Crystal record: FeMn5Pt4 (Amm2)

This crystal was built from FeCo5Ni4 (Amm2; itself made from Co by substitution) by replacing Ni by Pt, then replacing Co by Mn.

Method
The DFT code relaxed the cell in PBEsol, with the DFT code's soft PAW datasets, plane waves to 420 eV, Gaussian smearing of 0.1 eV. A copy was also relaxed with the machine-learned potential PET-OMat-S and r2SCAN.

Computing times, on virtual CPUs of a shared AMD EPYC server
Method | k-points | One run
PBEsol | 12×8×12 | 5.1 min on 2 CPUs
r2SCAN | 12×8×12 | 2.1 min on 4 CPUs
PET-OMat-S | n/a | under 1 s on 1 CPU
PBEsol+DMFT (w2dynamics) | 12×8×12 | not given
One run is the wall time to compute the 10-atom cell from scratch, at fixed geometry with those k-points, plus any analysis of its bands, orbitals and charges, which differs between methods. DMFT's k-points and times are for primitive cells, which can have fewer atoms, and one run covers its bands and all the iterations of its loop.

The formation energy's elemental references include antiferromagnetic fcc Mn. The density of states is a broadened average over interpolated bands, and can be 20% or more from the value at the Fermi level itself. Bulk FeMn5Pt4 was computed with parallel spins. At its relaxed geometry under PBEsol, the lower of two antiparallel starts ends within 15 meV per magnetic atom, so the true order is left open.

Structure
The crystal is orthorhombic (Amm2). Its primitive cell in extended XYZ format, in Å:
10
Lattice="0 -2.8782 0 4.2878 0 0 0 1.4391 10.841" pbc="T T T"
Fe 0 -1.439 5.292
Mn 2.144 0 10.006
Mn 0 0 7.243
Mn 2.144 0 5.392
Mn 0 0 3.201
Mn 2.144 -1.439 3.663
Pt 0 -1.439 9.396
Pt 2.144 -1.439 7.553
Pt 0 -1.439 0.958
Pt 2.144 0 1.502

Stability
At 0 K, PET-OMat-S finds it unstable, with imaginary vibration at the zone centre (down to 57i cm⁻¹).

Properties
Property | Method and value
Formation energy (eV/atom) | PET-OMat-S gives −0.129
Spin moment per atom (μB) | r2SCAN gives 2.40
Volume per atom (Å³) | PET-OMat-S gives 13.67
Density of states within 0.4 eV of E_F (states/eV per atom) | r2SCAN gives 0.56

Dynamical mean-field theory (PBEsol+DMFT in w2dynamics; U = 6.6 eV and J = 0.82 eV on Fe d; U = 6 eV and J = 0.76 eV on Mn d) describes the paramagnet at 600 K. Such results depend on U and J. The paramagnet is a bad metal, in which d electrons of Mn scatter too strongly to form quasiparticles, so it has no mass enhancement. It has unscreened d moments of up to 3.8 μB.